Computed properties of SnTeO5 (C2/c)

This crystal was built from MnSeO5 (C2/c) by replacing Mn by Sn, then replacing Se by Te.

Method
The geometry is from HSE06 (VASP, 520 eV cutoff) under symmetry constraints. Values from r2SCAN (VASP) and the machine-learned potential MACE-MPA-0 follow a separate relaxation.

Computing times, on virtual CPUs of a shared AMD EPYC server
Method | k-points | One run
HSE06 (VASP) | 2×2×2 | 6.2 min on 6 CPUs
r2SCAN (VASP) | 5×5×4 | 3.5 min on 4 CPUs
r2SCAN+rVV10 (VASP) | 5×5×4 | 3.6 min on 8 CPUs
MACE-MPA-0 | n/a | under 1 s on 1 CPU
One run is the wall time to compute the 14-atom cell from scratch, at fixed geometry with those k-points, plus any analysis of its bands, orbitals and charges, which differs between methods. Semilocal runs correct the energies, forces and stresses of HSE06 (VASP) for a coarse k-mesh, and a single run's time leaves them out.

Spin-orbit coupling is left out of the properties listed below, though the crystal holds Te. Optical values are for the mean permittivity over polarisations, from direct transitions, broadened by 0.1 eV or more, and lack excitons, local fields and phonons. They have a k-mesh of their own (8×8×6), which can leave them a few per cent off. For HSE06 they come from its own bands, often on a coarser mesh. The onset of absorption is not the band gap. In tests on known crystals, it was typically 23% too low in PBEsol and 8% too low in r2SCAN, but 9% too high with the hybrid HSE06. In tests on transparent crystals, the index at 589 nm was typically 11% too high in PBEsol and 6% too high in r2SCAN, and 3 or 4% off with the hybrid HSE06. The HSE06 k-mesh is coarse, which can put its gap about 0.1 eV off.

Structure
The crystal is monoclinic, C2/c (No. 15), with a = 6.996 Å, b = 9.416 Å, c = 7.323 Å, β = 112.6°. Its sites are O 4e (0, 0.067, 1/4), 8f (0.113, 0.204, 0.616), 8f (0.308, 0.076, 0.068); Sn 4a (0, 0, 0); Te 4e (0, 0.686, 1/4). Sn has 6 O at 1.94 to 2.14 Å; Te has 4 O at 1.81 Å.

Properties
Band gap (eV): HSE06 gives 2.78, r2SCAN gives 1.59
Formation energy (eV/atom): HSE06 gives −1.035, r2SCAN gives −1.166, MACE-MPA-0 gives −1.182
Volume per atom (Å³): HSE06 gives 15.90, r2SCAN gives 15.64, MACE-MPA-0 gives 16.55
Onset of strong absorption (10 per μm), in eV: HSE06 gives 4.34, r2SCAN gives 3.03
Reflectance at 589 nm (%): HSE06 gives 8.5, r2SCAN gives 13.6
Refractive index at 589 nm: HSE06 gives 1.82, r2SCAN gives 2.16

In HSE06 the gap is direct; the valence edge is mainly O p. In GPAW, PBEsol gives a band gap of 1.16 eV (while in VASP it gives 1.06 eV).

Stability
At 0 K, MACE-MPA-0 finds no imaginary vibration in a supercell of 56 atoms.